Relaxed structures: W3Mo

Biaxial strain was applied to W3Mo in the (100) plane. Positive strain is tensile. Indices refer to the conventional cell of the ordered crystal (P2/m). On the cubic axes of the simpler crystal in which Mo and W aren't told apart, (100) is of the type {332}. The atoms and the rest of the lattice relaxed, so that the only stress is the imposed one.

W3Mo (P2/m), -0.8% biaxial strain in the (100) plane, relaxed in PBE (GPAW):
{"group": "P2/m", "cell": {"a": 2.778, "b": 4.447, "c": 5.222, "beta": 99.94}, "sites": [["Mo", "1e", 0.5, 0.5, 0], ["W", "1f", 0, 0.5, 0.5], ["W", "2m", 0.2516, 0, 0.2499]]}

W3Mo (P2/m), -1.6% biaxial strain in the (100) plane, relaxed in PBE (GPAW):
{"group": "P2/m", "cell": {"a": 2.797, "b": 4.411, "c": 5.18, "beta": 99.83}, "sites": [["Mo", "1e", 0.5, 0.5, 0], ["W", "1f", 0, 0.5, 0.5], ["W", "2m", 0.2516, 0, 0.2499]]}

W3Mo (P2/m), -2.4% biaxial strain in the (100) plane, relaxed in PBE (GPAW):
{"group": "P2/m", "cell": {"a": 2.817, "b": 4.376, "c": 5.137, "beta": 99.76}, "sites": [["Mo", "1e", 0.5, 0.5, 0], ["W", "1f", 0, 0.5, 0.5], ["W", "2m", 0.2515, 0, 0.2498]]}

W3Mo (P2/m), -2.4% biaxial strain in the (100) plane, other dimensions held, relaxed in PBE (GPAW):
{"group": "P2/m", "cell": {"a": 2.758, "b": 4.376, "c": 5.137, "beta": 99.83}, "sites": [["Mo", "1e", 0.5, 0.5, 0], ["W", "1f", 0, 0.5, 0.5], ["W", "2m", 0.2518, 0, 0.2497]]}
